Relaxed structures: FeSbO4

Biaxial strain was applied to FeSbO4 in the (100) plane. Positive strain is tensile. Indices refer to the conventional cell of the ordered crystal (I-4m2). The atoms and the rest of the lattice relaxed, so that the only stress is the imposed one.

FeSbO4 (F222), +0.8% biaxial strain in the (100) plane, spin-polarized, relaxed in r2SCAN:
{"group": "C2", "cell": {"a": 5.485, "b": 9.966, "c": 3.856, "beta": 134.65}, "sites": [["Fe", "2a", 0, 0.9992, 0], ["O", "2a", 0, 0.2098, 0], ["O", "2a", 0, 0.7901, 0], ["O", "2b", 0, 0.0527, 0.5], ["O", "2b", 0, 0.4476, 0.5], ["Sb", "2b", 0, 0.2506, 0.5]]}

FeSbO4 (F222), +0.8% biaxial strain in the (100) plane, spin-polarized, relaxed in PBE:
{"group": "C2", "cell": {"a": 5.541, "b": 10.13, "c": 3.895, "beta": 134.65}, "sites": [["Fe", "2a", 0, 0.9993, 0], ["O", "2a", 0, 0.2069, 0], ["O", "2a", 0, 0.793, 0], ["O", "2b", 0, 0.0526, 0.5], ["O", "2b", 0, 0.4476, 0.5], ["Sb", "2b", 0, 0.2507, 0.5]]}

FeSbO4 (F222), +1.6% biaxial strain in the (100) plane, spin-polarized, relaxed in r2SCAN:
{"group": "C2", "cell": {"a": 5.496, "b": 10.045, "c": 3.84, "beta": 134.31}, "sites": [["Fe", "2a", 0, 0.9984, 0], ["O", "2a", 0, 0.2092, 0], ["O", "2a", 0, 0.7908, 0], ["O", "2b", 0, 0.0538, 0.5], ["O", "2b", 0, 0.4466, 0.5], ["Sb", "2b", 0, 0.2512, 0.5]]}

FeSbO4 (F222), +1.6% biaxial strain in the (100) plane, spin-polarized, relaxed in PBE:
{"group": "C2", "cell": {"a": 5.553, "b": 10.21, "c": 3.88, "beta": 134.31}, "sites": [["Fe", "2a", 0, 0.9986, 0], ["O", "2a", 0, 0.2062, 0], ["O", "2a", 0, 0.7936, 0], ["O", "2b", 0, 0.0537, 0.5], ["O", "2b", 0, 0.4466, 0.5], ["Sb", "2b", 0, 0.2513, 0.5]]}

FeSbO4 (F222), +2.4% biaxial strain in the (100) plane, spin-polarized, relaxed in r2SCAN:
{"group": "C2", "cell": {"a": 5.508, "b": 10.125, "c": 3.825, "beta": 133.97}, "sites": [["Fe", "2a", 0, 0.9975, 0], ["O", "2a", 0, 0.2086, 0], ["O", "2a", 0, 0.7915, 0], ["O", "2b", 0, 0.0549, 0.5], ["O", "2b", 0, 0.4457, 0.5], ["Sb", "2b", 0, 0.2518, 0.5]]}

FeSbO4 (F222), +2.4% biaxial strain in the (100) plane, spin-polarized, relaxed in PBE:
{"group": "C2", "cell": {"a": 5.565, "b": 10.29, "c": 3.865, "beta": 133.97}, "sites": [["Fe", "2a", 0, 0.9979, 0], ["O", "2a", 0, 0.2056, 0], ["O", "2a", 0, 0.7943, 0], ["O", "2b", 0, 0.0546, 0.5], ["O", "2b", 0, 0.4457, 0.5], ["Sb", "2b", 0, 0.2519, 0.5]]}

FeSbO4 (F222), +2.4% biaxial strain in the (100) plane, other dimensions held, spin-polarized, relaxed in r2SCAN:
{"group": "C2", "cell": {"a": 5.54, "b": 10.125, "c": 3.871, "beta": 134.31}, "sites": [["Fe", "2a", 0, 0.9984, 0], ["O", "2a", 0, 0.2086, 0], ["O", "2a", 0, 0.7917, 0], ["O", "2b", 0, 0.0548, 0.5], ["O", "2b", 0, 0.4455, 0.5], ["Sb", "2b", 0, 0.2511, 0.5]]}

FeSbO4 (F222), +2.4% biaxial strain in the (100) plane, other dimensions held, spin-polarized, relaxed in PBE:
{"group": "C2", "cell": {"a": 5.597, "b": 10.29, "c": 3.911, "beta": 134.31}, "sites": [["Fe", "2a", 0, 0.9986, 0], ["O", "2a", 0, 0.2056, 0], ["O", "2a", 0, 0.7945, 0], ["O", "2b", 0, 0.0547, 0.5], ["O", "2b", 0, 0.4455, 0.5], ["Sb", "2b", 0, 0.2512, 0.5]]}
